Crystal record: ScInF4 (C2/c)

The starting structure is a calculated one from the Alexandria database (agm005847366).

The geometry is from r2SCAN (our DFT code, 500 eV cutoff) under symmetry constraints. Single-point runs followed with the hybrid HSE06 (VASP). Values from PBEsol (our DFT code) follow a separate relaxation.

Computing times, on virtual CPUs of a shared Intel Xeon server
Method | k-points | One run
r2SCAN (our DFT code) | 6×6×5 | 95 s on 1 CPU
PBEsol (our DFT code) | 6×6×5 | 75 s on 1 CPU
mBEEF (VASP) | 6×6×5 | not given
r2SCAN+SOC (our DFT code) | 6×6×5 | 2.9 min on 2 CPUs
DD-RSH-CAM (our DFT code) | 3×3×3 | 98 s on 1 CPU
HSE06 (VASP) | 3×3×3 | not given
One run is the wall time to compute the 12-atom cell from scratch, at fixed geometry with those k-points, plus any analysis of its bands, orbitals and charges, which differs between methods. One run of DD-RSH-CAM (our DFT code) leaves out the run for its permittivity.

The crystal is monoclinic (C2/c). Its primitive cell in extended XYZ format, in Å:
12
Lattice="6.7115 -2.6174 -0.0593 6.7115 2.6174 -0.0593 -1.5407 0 5.5232" pbc="T T T"
F 0.768 0.536 2.418
F 11.114 -0.536 2.987
F 11.884 0.536 0.226
F -0.002 -0.536 5.179
F 9.222 -0.229 0.945
F 2.661 0.229 4.46
F 3.431 -0.229 1.698
F 8.451 0.229 3.707
Sc 2.585 1.309 2.732
Sc 3.356 -1.309 -0.03
In 5.556 -1.298 4.083
In 6.326 1.298 1.322

Sc has 6 F at 2.00 to 2.04 Å; In has 4 F at 2.42 to 2.70 Å.

At 0 K, r2SCAN finds no imaginary vibration at the zone centre.

Property | r2SCAN | HSE06 | PBEsol
Band gap (eV) | 2.98 | 3.66 | 2.77
Formation energy (eV/atom) | −3.452 | n/a | −3.180
Volume per atom (Å³) | 16.13 | n/a | 16.12
Mean static permittivity | n/a | n/a | 20.2
Bulk modulus (GPa) | n/a | n/a | 23
Harmonic-mean hole mass (m_e) | 0.97 | n/a | 0.93

In r2SCAN the gap is direct; the valence edge is mainly In s; the conduction edge is mainly Sc d. The hybrid DD-RSH-CAM in our DFT code disagrees on the band gap, giving 4.75 eV.